C16H8Br2As2O2 (P21/c)

C16H8Br2As2O2 was modelled from C16H8Br2N2O2 (P21/c) by replacing N by As.

Method
We optimised the atoms and lattice with plane-wave HSE06+D3 in VASP, keeping the symmetry. For comparison we relaxed it with r2SCAN+D3(BJ) (our DFT code).

Computing times, on virtual CPUs of a shared AMD EPYC server
Method | k-points | One run
HSE06+D3 (VASP) | 1×3×1 | not given
r2SCAN+D3(BJ) (our DFT code) | 2×5×2 | 2 min on 2 CPUs
TASK (VASP) | 2×5×2 | not given
r2SCAN+rVV10 (VASP) | 2×5×2 | not given
HISS (our DFT code) | 2×4×2 | 3.5 min on 4 CPUs
One run is the wall time to compute the 60-atom cell from scratch, at fixed geometry with those k-points, plus any analysis of its bands, orbitals and charges, which differs between methods. Semilocal runs correct the energies, forces and stresses of HSE06+D3 (VASP) and HISS (our DFT code) for a coarse k-mesh, and a single run's time leaves them out.

An atom moved by 1.8 Å as the cell relaxed, so its bonds may not be those that it was built with. The cell's proportions changed by 49% as it relaxed. The formation energy's elemental references include the Br2 molecule and diamond-cubic C. HSE06+D3 (VASP): In tests on layered crystals, this functional mostly had a layer's own lattice within 1%, but put the layers 2 to 3% too far apart. The HSE06+D3 k-mesh is coarse, which can put its gap about 0.1 eV off.

Properties
Property | Method and value
Band gap (eV) | HSE06+D3 gives 1.23, r2SCAN+D3(BJ) gives 0.77
Formation energy (eV/atom) | r2SCAN+D3(BJ) gives −0.043
Volume per atom (Å³) | HSE06+D3 gives 12.38, r2SCAN+D3(BJ) gives 12.01

In HSE06+D3 the gap is nearly direct. The machine-learned potential MACE-MPA-0+D3(BJ) disagrees on the volume per atom, giving 13.58 Å³.

Stability
At 0 K, HSE06+D3 finds it unstable, with imaginary vibration at the zone centre (down to 71i cm⁻¹), though rVV10 in our DFT code finds no imaginary vibration at the zone centre.

Structure
Monoclinic, P21/c (No. 14), with a = 12.012 Å, b = 4.605 Å, c = 14.440 Å, β = 111.6°
H 4e (0.2014, 0.492, 0.3000), 4e (0.5771, 0.491, 0.3145), 4e (0.3176, 0.192, 0.0176), 4e (0.0746, 0.814, 0.2486)
C 4e (0.3173, 0.234, 0.2503), 4e (0.2253, 0.431, 0.2371), 4e (0.3513, 0.147, 0.1727), 4e (0.1660, 0.543, 0.1421), 4e (0.2913, 0.260, 0.0783), 4e (0.1999, 0.459, 0.0628), 4e (0.0698, 0.759, 0.1137), 4e (0.0380, 0.876, 0.0174)
As 4e (0.8939, 0.344, 0.0580)
O 4e (0.0406, 0.902, 0.1831)
Br 4e (0.3986, 0.073, 0.3775)